Relaxed structures: LaAg3Al2

In LaAg3Al2, a fraction x of the Ag atoms was replaced by Pt. Every composition used one cell of 12 atoms with 6 of these sites, and the atoms and the lattice relaxed.

LaAg3Al2 (P6/mmm), relaxed in r2SCAN (our DFT code):
{"group": "P6/mmm", "cell": {"a": 5.776, "c": 4.212}, "sites": [["Ag", "3g", 0, 0.5, 0.5], ["Al", "2c", "1/3", "2/3", 0], ["La", "1a", 0, 0, 0]]}

LaAg3Al2 (P6/mmm), relaxed in PBEsol (our DFT code):
{"group": "P6/mmm", "cell": {"a": 5.717, "c": 4.185}, "sites": [["Ag", "3g", 0, 0.5, 0.5], ["Al", "2c", "1/3", "2/3", 0], ["La", "1a", 0, 0, 0]]}

LaAg3Al2 (P6/mmm), relaxed in r2SCAN-L (VASP):
{"group": "P6/mmm", "cell": {"a": 5.783, "c": 4.235}, "sites": [["Ag", "3g", 0, 0.5, 0.5], ["Al", "2c", "1/3", "2/3", 0], ["La", "1a", 0, 0, 0]]}

LaAg3Al2 (P6/mmm), relaxed in HSE06 (our DFT code):
{"group": "P6/mmm", "cell": {"a": 5.795, "c": 4.228}, "sites": [["Ag", "3g", 0, 0.5, 0.5], ["Al", "2c", "1/3", "2/3", 0], ["La", "1a", 0, 0, 0]]}

La2Ag5PtAl4 (Cmmm), relaxed in PBEsol (our DFT code):
{"group": "Cmmm", "cell": {"a": 5.786, "b": 9.695, "c": 8.319}, "sites": [["Ag", "2b", 0, 0.5, 0], ["Ag", "4e", 0.25, 0.25, 0], ["Ag", "4f", 0.25, 0.25, 0.5], ["Al", "8n", 0, 0.3412, 0.2539], ["La", "4k", 0, 0, 0.2568], ["Pt", "2c", 0, 0.5, 0.5]]}

La2Ag5PtAl4 (Cmmm), relaxed in HSE06 (our DFT code):
{"group": "Cmmm", "cell": {"a": 5.904, "b": 9.742, "c": 8.408}, "sites": [["Ag", "2b", 0, 0.5, 0], ["Ag", "4e", 0.25, 0.25, 0], ["Ag", "4f", 0.25, 0.25, 0.5], ["Al", "8n", 0, 0.3444, 0.2559], ["La", "4k", 0, 0, 0.2565], ["Pt", "2c", 0, 0.5, 0.5]]}

LaAgPt2Al2 (Cccm), relaxed in PBEsol (our DFT code):
{"group": "Cccm", "cell": {"a": 5.697, "b": 9.63, "c": 8.059}, "sites": [["Ag", "4e", 0.25, 0.25, 0], ["Al", "8h", 0, 0.3396, 0.25], ["La", "4a", 0, 0, 0.25], ["Pt", "4d", 0, 0.5, 0], ["Pt", "4f", 0.25, 0.25, 0.5]]}

LaAgPt2Al2 (Cccm), relaxed in r2SCAN-L (VASP):
{"group": "Cccm", "cell": {"a": 5.816, "b": 9.733, "c": 8.052}, "sites": [["Ag", "4e", 0.25, 0.25, 0], ["Al", "8h", 0, 0.3403, 0.25], ["La", "4a", 0, 0, 0.25], ["Pt", "4d", 0, 0.5, 0], ["Pt", "4f", 0.25, 0.25, 0.5]]}

LaAgPt2Al2 (Cccm), relaxed in HSE06 (our DFT code):
{"group": "Cccm", "cell": {"a": 5.832, "b": 9.688, "c": 8.001}, "sites": [["Ag", "4e", 0.25, 0.25, 0], ["Al", "8h", 0, 0.3413, 0.25], ["La", "4a", 0, 0, 0.25], ["Pt", "4d", 0, 0.5, 0], ["Pt", "4f", 0.25, 0.25, 0.5]]}

La2AgPt5Al4 (Cmmm), relaxed in PBEsol (our DFT code):
{"group": "Cmmm", "cell": {"a": 5.56, "b": 9.771, "c": 8.01}, "sites": [["Ag", "2b", 0, 0.5, 0], ["Al", "8n", 0, 0.3274, 0.2514], ["La", "4k", 0, 0, 0.26], ["Pt", "2c", 0, 0.5, 0.5], ["Pt", "4e", 0.25, 0.25, 0], ["Pt", "4f", 0.25, 0.25, 0.5]]}

La2AgPt5Al4 (Cmmm), relaxed in HSE06 (our DFT code):
{"group": "Cmmm", "cell": {"a": 5.591, "b": 9.889, "c": 7.997}, "sites": [["Ag", "2b", 0, 0.5, 0], ["Al", "8n", 0, 0.3255, 0.2517], ["La", "4k", 0, 0, 0.2595], ["Pt", "2c", 0, 0.5, 0.5], ["Pt", "4e", 0.25, 0.25, 0], ["Pt", "4f", 0.25, 0.25, 0.5]]}

LaPt3Al2 (P6/mmm), relaxed in r2SCAN-L (VASP):
{"group": "P6/mmm", "cell": {"a": 5.665, "c": 3.963}, "sites": [["Al", "2c", "1/3", "2/3", 0], ["La", "1a", 0, 0, 0], ["Pt", "3g", 0, 0.5, 0.5]]}
